Relaxed structures: ScPtAuCu

Biaxial strain was applied to ScPtAuCu in the (001) plane. Positive strain is tensile. Indices refer to the conventional cell of the ordered crystal (Pmmm). On the tetragonal axes of the simpler crystal in which Sc and Au aren't told apart, (001) is of the type {100}. The atoms and the rest of the lattice relaxed, so that the only stress is the imposed one.

ScPtAuCu (Pmmm), relaxed in r2SCAN (VASP) (doubtful):
{"group": "Pmmm", "cell": {"a": 3.897, "b": 3.949, "c": 4.148}, "sites": [["Au", "1d", 0.5, 0, 0.5], ["Cu", "1g", 0, 0.5, 0.5], ["Pt", "1f", 0.5, 0.5, 0], ["Sc", "1a", 0, 0, 0]]}

ScPtAuCu (Pmmm), relaxed in MS1 (VASP):
{"group": "Pmmm", "cell": {"a": 3.915, "b": 3.957, "c": 4.04}, "sites": [["Au", "1g", 0, 0.5, 0.5], ["Cu", "1d", 0.5, 0, 0.5], ["Pt", "1f", 0.5, 0.5, 0], ["Sc", "1a", 0, 0, 0]]}

ScPtAuCu (Pmmm), +0.75% biaxial strain in the (001) plane, relaxed in r2SCAN (VASP) (doubtful):
{"group": "Pmmm", "cell": {"a": 3.926, "b": 3.979, "c": 4.1}, "sites": [["Au", "1d", 0.5, 0, 0.5], ["Cu", "1g", 0, 0.5, 0.5], ["Pt", "1f", 0.5, 0.5, 0], ["Sc", "1a", 0, 0, 0]]}

ScPtAuCu (Pmmm), +0.75% biaxial strain in the (001) plane, relaxed in PBEsol (Quantum ESPRESSO):
{"group": "Pmmm", "cell": {"a": 3.925, "b": 3.941, "c": 4.021}, "sites": [["Au", "1g", 0, 0.5, 0.5], ["Cu", "1d", 0.5, 0, 0.5], ["Pt", "1f", 0.5, 0.5, 0], ["Sc", "1a", 0, 0, 0]]}

ScPtAuCu (Pmmm), +0.75% biaxial strain in the (001) plane, relaxed in MS1 (VASP):
{"group": "Pmmm", "cell": {"a": 3.943, "b": 3.987, "c": 4.002}, "sites": [["Au", "1g", 0, 0.5, 0.5], ["Cu", "1d", 0.5, 0, 0.5], ["Pt", "1f", 0.5, 0.5, 0], ["Sc", "1a", 0, 0, 0]]}

ScPtAuCu (Pmmm), +1.5% biaxial strain in the (001) plane, relaxed in r2SCAN (VASP) (doubtful):
{"group": "Pmmm", "cell": {"a": 3.956, "b": 4.009, "c": 4.056}, "sites": [["Au", "1d", 0.5, 0, 0.5], ["Cu", "1g", 0, 0.5, 0.5], ["Pt", "1f", 0.5, 0.5, 0], ["Sc", "1a", 0, 0, 0]]}

ScPtAuCu (Pmmm), +1.5% biaxial strain in the (001) plane, relaxed in PBEsol (Quantum ESPRESSO):
{"group": "Pmmm", "cell": {"a": 3.955, "b": 3.97, "c": 3.984}, "sites": [["Au", "1g", 0, 0.5, 0.5], ["Cu", "1d", 0.5, 0, 0.5], ["Pt", "1f", 0.5, 0.5, 0], ["Sc", "1a", 0, 0, 0]]}

ScPtAuCu (Pmmm), +1.5% biaxial strain in the (001) plane, relaxed in MS1 (VASP):
{"group": "Pmmm", "cell": {"a": 3.967, "b": 3.973, "c": 4.016}, "sites": [["Au", "1d", 0.5, 0, 0.5], ["Cu", "1f", 0.5, 0.5, 0], ["Pt", "1g", 0, 0.5, 0.5], ["Sc", "1a", 0, 0, 0]]}

ScPtAuCu (Pmmm), +2.25% biaxial strain in the (001) plane, relaxed in r2SCAN (VASP) (doubtful):
{"group": "Pmmm", "cell": {"a": 3.985, "b": 4.016, "c": 4.039}, "sites": [["Au", "1f", 0.5, 0.5, 0], ["Cu", "1g", 0, 0.5, 0.5], ["Pt", "1d", 0.5, 0, 0.5], ["Sc", "1a", 0, 0, 0]]}

ScPtAuCu (Pmmm), +2.25% biaxial strain in the (001) plane, relaxed in PBEsol (Quantum ESPRESSO):
{"group": "Pmmm", "cell": {"a": 3.947, "b": 3.984, "c": 3.999}, "sites": [["Au", "1d", 0.5, 0, 0.5], ["Cu", "1f", 0.5, 0.5, 0], ["Pt", "1g", 0, 0.5, 0.5], ["Sc", "1a", 0, 0, 0]]}

ScPtAuCu (Pmmm), +2.25% biaxial strain in the (001) plane, relaxed in MS1 (VASP):
{"group": "Pmmm", "cell": {"a": 3.933, "b": 4.002, "c": 4.046}, "sites": [["Au", "1d", 0.5, 0, 0.5], ["Cu", "1f", 0.5, 0.5, 0], ["Pt", "1g", 0, 0.5, 0.5], ["Sc", "1a", 0, 0, 0]]}

ScPtAuCu (Pmmm), +2.25% biaxial strain in the (001) plane, other dimensions held, relaxed in r2SCAN (VASP) (doubtful):
{"group": "Pmmm", "cell": {"a": 3.985, "b": 4.039, "c": 4.148}, "sites": [["Au", "1d", 0.5, 0, 0.5], ["Cu", "1g", 0, 0.5, 0.5], ["Pt", "1f", 0.5, 0.5, 0], ["Sc", "1a", 0, 0, 0]]}

ScPtAuCu (Pmmm), +2.25% biaxial strain in the (001) plane, other dimensions held, relaxed in PBEsol (Quantum ESPRESSO):
{"group": "Pmmm", "cell": {"a": 3.984, "b": 3.999, "c": 4.065}, "sites": [["Au", "1g", 0, 0.5, 0.5], ["Cu", "1d", 0.5, 0, 0.5], ["Pt", "1f", 0.5, 0.5, 0], ["Sc", "1a", 0, 0, 0]]}

ScPtAuCu (Pmmm), +2.25% biaxial strain in the (001) plane, other dimensions held, relaxed in MS1 (VASP):
{"group": "Pmmm", "cell": {"a": 4.002, "b": 4.041, "c": 4.046}, "sites": [["Au", "1g", 0, 0.5, 0.5], ["Cu", "1f", 0.5, 0.5, 0], ["Pt", "1d", 0.5, 0, 0.5], ["Sc", "1a", 0, 0, 0]]}
